Relaxed structures: C6H3Cl3

Hydrostatic pressure was applied to C6H3Cl3. The atoms and the lattice relaxed at each pressure.

C6H3Cl3 (C2/c), relaxed in HSE06+D3 (VASP):
{"group": "C2/c", "cell": {"a": 9.555, "b": 11.324, "c": 7.227, "beta": 110.7}, "sites": [["C", "4e", 0, 0.3142, 0.75], ["C", "4e", 0, 0.4398, 0.25], ["C", "8f", 0.1343, 0.4971, 0.8065], ["C", "8f", 0.1343, 0.3747, 0.8051], ["Cl", "4e", 0, 0.2895, 0.25], ["Cl", "8f", 0.1983, 0.0698, 0.6202], ["H", "4e", 0, 0.2186, 0.75], ["H", "8f", 0.2395, 0.3278, 0.8463]]}

C6H3Cl3 (C2/c), relaxed in r2SCAN+rVV10 (our DFT code):
{"group": "C2/c", "cell": {"a": 9.468, "b": 11.112, "c": 6.85, "beta": 108.87}, "sites": [["C", "4e", 0, 0.3129, 0.75], ["C", "4e", 0, 0.4359, 0.25], ["C", "8f", 0.1341, 0.4995, 0.8058], ["C", "8f", 0.1344, 0.3745, 0.8044], ["Cl", "4e", 0, 0.2815, 0.25], ["Cl", "8f", 0.1976, 0.0743, 0.6206], ["H", "4e", 0, 0.2155, 0.75], ["H", "8f", 0.2397, 0.3269, 0.8446]]}

C6H3Cl3 (C2/c), at 1 GPa, relaxed in HSE06+D3 (VASP):
{"group": "C2/c", "cell": {"a": 9.333, "b": 11.028, "c": 6.952, "beta": 112.12}, "sites": [["C", "4e", 0, 0.3048, 0.25], ["C", "4e", 0, 0.4427, 0.75], ["C", "8f", 0.1385, 0.4925, 0.3111], ["C", "8f", 0.1385, 0.3669, 0.3088], ["Cl", "4e", 0, 0.2886, 0.75], ["Cl", "8f", 0.1888, 0.067, 0.1085], ["H", "4e", 0, 0.2068, 0.25], ["H", "8f", 0.2472, 0.3189, 0.3519]]}

C6H3Cl3 (C2/c), at 1 GPa, relaxed in rVV10 (our DFT code):
{"group": "C2/c", "cell": {"a": 9.234, "b": 10.97, "c": 6.732, "beta": 111.29}, "sites": [["C", "4e", 0, 0.3028, 0.75], ["C", "4e", 0, 0.4416, 0.25], ["C", "8f", 0.1401, 0.4927, 0.8113], ["C", "8f", 0.1404, 0.3655, 0.8088], ["Cl", "4e", 0, 0.2838, 0.25], ["Cl", "8f", 0.183, 0.0685, 0.6063], ["H", "4e", 0, 0.2036, 0.75], ["H", "8f", 0.2497, 0.1831, 0.1487]]}

C6H3Cl3 (C2/c), at 1 GPa, relaxed in r2SCAN+D3(BJ) (our DFT code):
{"group": "C2/c", "cell": {"a": 9.302, "b": 10.937, "c": 6.738, "beta": 111.34}, "sites": [["C", "4e", 0, 0.3035, 0.25], ["C", "4e", 0, 0.4416, 0.75], ["C", "8f", 0.1383, 0.4928, 0.3102], ["C", "8f", 0.1386, 0.366, 0.3079], ["Cl", "4e", 0, 0.2851, 0.75], ["Cl", "8f", 0.188, 0.0684, 0.1097], ["H", "4e", 0, 0.2046, 0.25], ["H", "8f", 0.247, 0.3177, 0.35]]}

C6H3Cl3 (C2/c), at 1 GPa, relaxed in r2SCAN+rVV10 (our DFT code):
{"group": "C2/c", "cell": {"a": 9.262, "b": 10.946, "c": 6.668, "beta": 110.78}, "sites": [["C", "4e", 0, 0.305, 0.75], ["C", "4e", 0, 0.4403, 0.25], ["C", "8f", 0.1384, 0.4942, 0.8101], ["C", "8f", 0.1388, 0.3674, 0.808], ["Cl", "4e", 0, 0.2838, 0.25], ["Cl", "8f", 0.1878, 0.0699, 0.61], ["H", "4e", 0, 0.2061, 0.75], ["H", "8f", 0.2475, 0.3191, 0.8503]]}

C6H3Cl3 (C2/c), at 2 GPa, relaxed in HSE06+D3 (VASP):
{"group": "C2/c", "cell": {"a": 9.174, "b": 10.927, "c": 6.74, "beta": 112.12}, "sites": [["C", "4e", 0, 0.3037, 0.25], ["C", "4e", 0, 0.4418, 0.75], ["C", "8f", 0.1407, 0.4929, 0.3125], ["C", "8f", 0.1408, 0.3663, 0.3099], ["Cl", "4e", 0, 0.2865, 0.75], ["Cl", "8f", 0.184, 0.068, 0.1048], ["H", "4e", 0, 0.2049, 0.25], ["H", "8f", 0.2488, 0.1821, 0.6466]]}

C6H3Cl3 (C2/c), at 2 GPa, relaxed in rVV10 (our DFT code):
{"group": "C2/c", "cell": {"a": 9.14, "b": 10.867, "c": 6.582, "beta": 111.54}, "sites": [["C", "4e", 0, 0.3004, 0.25], ["C", "4e", 0, 0.4418, 0.75], ["C", "8f", 0.1416, 0.4919, 0.3124], ["C", "8f", 0.142, 0.3636, 0.3096], ["Cl", "4e", 0, 0.2828, 0.75], ["Cl", "8f", 0.1799, 0.0683, 0.1033], ["H", "4e", 0, 0.2003, 0.25], ["H", "8f", 0.247, 0.1853, 0.6478]]}

C6H3Cl3 (C2/c), at 2 GPa, relaxed in r2SCAN+D3(BJ) (our DFT code):
{"group": "C2/c", "cell": {"a": 9.172, "b": 10.83, "c": 6.571, "beta": 111.31}, "sites": [["C", "4e", 0, 0.3014, 0.25], ["C", "4e", 0, 0.4414, 0.75], ["C", "8f", 0.1401, 0.4924, 0.3115], ["C", "8f", 0.1404, 0.3644, 0.3089], ["Cl", "4e", 0, 0.2836, 0.75], ["Cl", "8f", 0.1842, 0.0687, 0.1063], ["H", "4e", 0, 0.2017, 0.25], ["H", "8f", 0.2497, 0.1843, 0.6487]]}

C6H3Cl3 (C2/c), at 2 GPa, relaxed in r2SCAN+rVV10 (our DFT code):
{"group": "C2/c", "cell": {"a": 9.143, "b": 10.843, "c": 6.52, "beta": 111.1}, "sites": [["C", "4e", 0, 0.3023, 0.25], ["C", "4e", 0, 0.4407, 0.75], ["C", "8f", 0.1403, 0.4931, 0.3115], ["C", "8f", 0.1408, 0.3653, 0.309], ["Cl", "4e", 0, 0.283, 0.75], ["Cl", "8f", 0.1837, 0.0694, 0.1063], ["H", "4e", 0, 0.2026, 0.25], ["H", "8f", 0.249, 0.1834, 0.6484]]}

C6H3Cl3 (C2/c), at 3 GPa, relaxed in HSE06+D3 (VASP):
{"group": "C2/c", "cell": {"a": 9.07, "b": 10.827, "c": 6.587, "beta": 112.03}, "sites": [["C", "4e", 0, 0.302, 0.25], ["C", "4e", 0, 0.4414, 0.75], ["C", "8f", 0.1421, 0.4927, 0.3135], ["C", "8f", 0.1422, 0.365, 0.3106], ["Cl", "4e", 0, 0.2849, 0.75], ["Cl", "8f", 0.181, 0.0685, 0.1022], ["H", "4e", 0, 0.2023, 0.25], ["H", "8f", 0.2463, 0.1837, 0.6456]]}

C6H3Cl3 (C2/c), at 3 GPa, relaxed in rVV10 (our DFT code):
{"group": "C2/c", "cell": {"a": 9.056, "b": 10.797, "c": 6.463, "beta": 111.52}, "sites": [["C", "4e", 0, 0.2992, 0.25], ["C", "4e", 0, 0.4416, 0.75], ["C", "8f", 0.1427, 0.4918, 0.3132], ["C", "8f", 0.1432, 0.3628, 0.3101], ["Cl", "4e", 0, 0.2817, 0.75], ["Cl", "8f", 0.1775, 0.0686, 0.1011], ["H", "4e", 0, 0.1986, 0.25], ["H", "8f", 0.2449, 0.1865, 0.6473]]}

C6H3Cl3 (C2/c), at 3 GPa, relaxed in r2SCAN+D3(BJ) (our DFT code):
{"group": "C2/c", "cell": {"a": 9.075, "b": 10.757, "c": 6.446, "beta": 111.37}, "sites": [["C", "4e", 0, 0.3, 0.25], ["C", "4e", 0, 0.4413, 0.75], ["C", "8f", 0.1414, 0.4921, 0.3124], ["C", "8f", 0.1419, 0.3634, 0.3096], ["Cl", "4e", 0, 0.2826, 0.75], ["Cl", "8f", 0.1813, 0.0688, 0.1038], ["H", "4e", 0, 0.1997, 0.25], ["H", "8f", 0.2472, 0.1856, 0.6478]]}

C6H3Cl3 (C2/c), at 3 GPa, relaxed in r2SCAN+rVV10 (our DFT code):
{"group": "C2/c", "cell": {"a": 9.058, "b": 10.763, "c": 6.407, "beta": 111.25}, "sites": [["C", "4e", 0, 0.3005, 0.25], ["C", "4e", 0, 0.4409, 0.75], ["C", "8f", 0.1415, 0.4925, 0.3125], ["C", "8f", 0.1421, 0.3638, 0.3097], ["Cl", "4e", 0, 0.2822, 0.75], ["Cl", "8f", 0.181, 0.0694, 0.1037], ["H", "4e", 0, 0.2001, 0.25], ["H", "8f", 0.2466, 0.1851, 0.6476]]}

C6H3Cl3 (C2/c), at 4 GPa, relaxed in HSE06+D3 (VASP):
{"group": "C2/c", "cell": {"a": 8.987, "b": 10.753, "c": 6.464, "beta": 112.02}, "sites": [["C", "4e", 0, 0.3007, 0.25], ["C", "4e", 0, 0.4412, 0.75], ["C", "8f", 0.1432, 0.4925, 0.3143], ["C", "8f", 0.1434, 0.3641, 0.3111], ["Cl", "4e", 0, 0.2838, 0.75], ["Cl", "8f", 0.1787, 0.0688, 0.0999], ["H", "4e", 0, 0.2004, 0.25], ["H", "8f", 0.2442, 0.185, 0.6451]]}

C6H3Cl3 (C2/c), at 4 GPa, relaxed in rVV10 (our DFT code):
{"group": "C2/c", "cell": {"a": 8.988, "b": 10.74, "c": 6.364, "beta": 111.51}, "sites": [["C", "4e", 0, 0.2983, 0.25], ["C", "4e", 0, 0.4414, 0.75], ["C", "8f", 0.1436, 0.4916, 0.3139], ["C", "8f", 0.1442, 0.3621, 0.3106], ["Cl", "4e", 0, 0.2809, 0.75], ["Cl", "8f", 0.1757, 0.0689, 0.0994], ["H", "4e", 0, 0.1972, 0.25], ["H", "8f", 0.2432, 0.1874, 0.6469]]}

C6H3Cl3 (C2/c), at 4 GPa, relaxed in r2SCAN+D3(BJ) (our DFT code):
{"group": "C2/c", "cell": {"a": 8.995, "b": 10.702, "c": 6.343, "beta": 111.36}, "sites": [["C", "4e", 0, 0.2992, 0.25], ["C", "4e", 0, 0.441, 0.75], ["C", "8f", 0.1425, 0.4921, 0.3132], ["C", "8f", 0.1431, 0.3628, 0.3102], ["Cl", "4e", 0, 0.2817, 0.75], ["Cl", "8f", 0.179, 0.0692, 0.1019], ["H", "4e", 0, 0.1984, 0.25], ["H", "8f", 0.2451, 0.1864, 0.6472]]}

C6H3Cl3 (C2/c), at 4 GPa, relaxed in r2SCAN+rVV10 (our DFT code):
{"group": "C2/c", "cell": {"a": 8.979, "b": 10.709, "c": 6.308, "beta": 111.25}, "sites": [["C", "4e", 0, 0.2997, 0.25], ["C", "4e", 0, 0.4407, 0.75], ["C", "8f", 0.1426, 0.4925, 0.3132], ["C", "8f", 0.1433, 0.3633, 0.3103], ["Cl", "4e", 0, 0.2814, 0.75], ["Cl", "8f", 0.1788, 0.0697, 0.1018], ["H", "4e", 0, 0.1988, 0.25], ["H", "8f", 0.2445, 0.1859, 0.6469]]}
